Computed properties of PdNi2ZnCd2 (I4mm)

This crystal was modelled from PdNi2Zn3 (P4/mmm) by replacing 66.7% of the Zn by Cd in an ordered pattern.

Structure relaxed by r2SCAN in a DFT program. Relaxed separately: the hybrid HSE06 and PBEsol.

Computing times, on virtual CPUs of a shared AMD EPYC server
Method | k-points | One run
r2SCAN | 8×8×8 | 3.4 min on 1 CPU
PBEsol | 8×8×8 | 2.2 min on 1 CPU
r2SCAN+rVV10 | 8×8×8 | 72 s on 2 CPUs
HSE06 | 8×8×8 | 90 s on 16 CPUs
One run is the wall time to compute the 12-atom cell from scratch, at fixed geometry with those k-points, plus any analysis of its bands, orbitals and charges, which differs between methods.

The properties listed below are for a state with no moment on Ni. HSE06 tends to make a metal's bands too wide and its moments too large, so a GGA is often nearer to measurement. The density of states is a broadened average over interpolated bands, and can be 20% or more from the value at the Fermi level itself.

Property | Method and value
Formation energy (eV/atom) | r2SCAN gives −0.146, HSE06 gives −0.214, PBEsol gives −0.163
Volume per atom (Å³) | r2SCAN gives 14.43, HSE06 gives 14.64, PBEsol gives 14.17
Bulk modulus (GPa) | PBEsol gives 146
Density of states within 0.4 eV of E_F (states/eV per atom) | r2SCAN gives 0.39, HSE06 gives 0.29, PBEsol gives 0.40
Shear modulus (GPa) | PBEsol gives 42

It has no band gap in r2SCAN. It has none in HSE06 either. The machine-learned potential SevenNet-0 disagrees on the shear modulus, giving 22 GPa.

At 0 K, r2SCAN finds no imaginary vibration at the zone centre. Its r2SCAN energy of mixing from PdNi2Zn3 and PdNi2Cd3 in the P4/mmm structure is +32 meV/atom.

The crystal is tetragonal (I4mm). Its primitive cell in fractional coordinates:
a, b, c = 4.118, 4.118, 10.615 Å; α, β, γ = 101.19°, 101.19°, 90°
Ni 0.1767 0.1767 0.3535
Ni 0.6767 0.6767 0.3535
Ni 0.3292 0.3292 0.6583
Ni 0.8292 0.8292 0.6583
Zn 0.252 0.752 0.504
Zn 0.9073 0.4073 0.8145
Cd 0.7527 0.2527 0.5055
Cd 0.0905 0.5905 0.1811
Cd 0.59 0.09 0.1801
Cd 0.4068 0.9068 0.8137
Pd 0.9944 0.9944 0.9888
Pd 0.4944 0.4944 0.9888